Relaxed structures: ThTeF2

In ThTeF2, every Th atom was replaced by Zr or Hf. Each began in the structure of ThTeF2, and the atoms and the lattice relaxed within its symmetry.

ThTeF2 (Pmmn), relaxed in rSCAN (VASP):
{"group": "Pmmn", "origin": 2, "cell": {"a": 4.205, "b": 5.831, "c": 6.346}, "sites": [["F", "4e", 0.25, 0.5369, 0.0945], ["Te", "2b", 0.25, 0.75, 0.5793], ["Th", "2a", 0.25, 0.25, 0.809]]}

ZrTeF2 (Pmmn), unstable to distortion according to a learned potential, relaxed in PBEsol (VASP):
{"group": "Pmmn", "origin": 2, "cell": {"a": 3.795, "b": 5.252, "c": 6.15}, "sites": [["F", "4e", 0.25, 0.5239, 0.1081], ["Te", "2b", 0.25, 0.75, 0.5665], ["Zr", "2a", 0.25, 0.25, 0.8083]]}

HfTeF2 (Pmmn), unstable to distortion according to a learned potential, relaxed in PBEsol (VASP):
{"group": "Pmmn", "origin": 2, "cell": {"a": 3.782, "b": 5.227, "c": 6.064}, "sites": [["F", "4e", 0.25, 0.5261, 0.1055], ["Hf", "2a", 0.25, 0.25, 0.8068], ["Te", "2b", 0.25, 0.75, 0.5691]]}

HfTeF2 (Pmmn), unstable to distortion according to a learned potential, relaxed in rSCAN (VASP):
{"group": "Pmmn", "origin": 2, "cell": {"a": 3.824, "b": 5.255, "c": 6.055}, "sites": [["F", "4e", 0.25, 0.5269, 0.1029], ["Hf", "2a", 0.25, 0.25, 0.8075], ["Te", "2b", 0.25, 0.75, 0.5696]]}

ZrTeF2 (Pmmn), held on the lattice of ThTeF2, relaxed in r2SCAN (VASP):
{"group": "Pmmn", "origin": 2, "cell": {"a": 4.21, "b": 5.833, "c": 6.351}, "sites": [["F", "4e", 0.25, 0.5285, 0.0852], ["Te", "2b", 0.25, 0.75, 0.5449], ["Zr", "2a", 0.25, 0.25, 0.8247]]}

ZrTeF2 (Pmmn), held on the lattice of ThTeF2, relaxed in PBEsol (VASP):
{"group": "Pmmn", "origin": 2, "cell": {"a": 4.158, "b": 5.76, "c": 6.327}, "sites": [["F", "4e", 0.25, 0.5306, 0.0894], ["Te", "2b", 0.25, 0.75, 0.5471], ["Zr", "2a", 0.25, 0.25, 0.8234]]}
